TiAg4Cu5 (P3m1)

This crystal was built from CoAg4Cu5 (P3m1; itself made from Ag by substitution) by replacing Co by Ti.

The geometry is from PBEsol (GPAW, 650 eV cutoff) under symmetry constraints. Values from the machine-learned potential PET-OMat-S and r2SCAN (VASP) follow a separate relaxation.

Computing times, on virtual CPUs of a shared AMD EPYC server
Method | k-points | One run
PBEsol (GPAW) | 13×13×2 | 3.9 min on 8 CPUs
r2SCAN (VASP) | 13×13×2 | not given
MS-PBEl (VASP) | 13×13×2 | not given
PET-OMat-S | n/a | under 1 s on 1 CPU
One run is the wall time to compute the 10-atom cell from scratch, at fixed geometry with those k-points, plus any analysis of its bands, orbitals and charges, which differs between methods.

The density of states is a broadened average over interpolated bands, and can be 20% or more from the value at the Fermi level itself.

The crystal is trigonal, P3m1 (No. 156), with a = 2.732 Å, c = 21.916 Å. Its sites are Ti 1b (1/3, 2/3, 0.5663); Cu 1b (1/3, 2/3, 0.3543), 1a (0, 0, 0.6650), 1b (1/3, 2/3, 0.7547), 1a (0, 0, 0.8432), 1b (1/3, 2/3, 0.9317); Ag 1a (0, 0, 0.0319), 1b (1/3, 2/3, 0.1431), 1a (0, 0, 0.2543), 1a (0, 0, 0.4554).

Method | Formation energy (eV/atom) | Volume per atom (Å³) | Bulk modulus (GPa) | Density of states at E_F (states/eV per atom)
PBEsol | 0.100 | 14.17 | n/a | 0.42
PET-OMat-S | 0.102 | 14.90 | 110 | n/a
r2SCAN | 0.127 | 14.54 | n/a | 0.41

It has no band gap in PBEsol.

At 0 K, PET-OMat-S finds no imaginary vibration in a supercell of 40 atoms. In PBEsol it is unstable against its elements.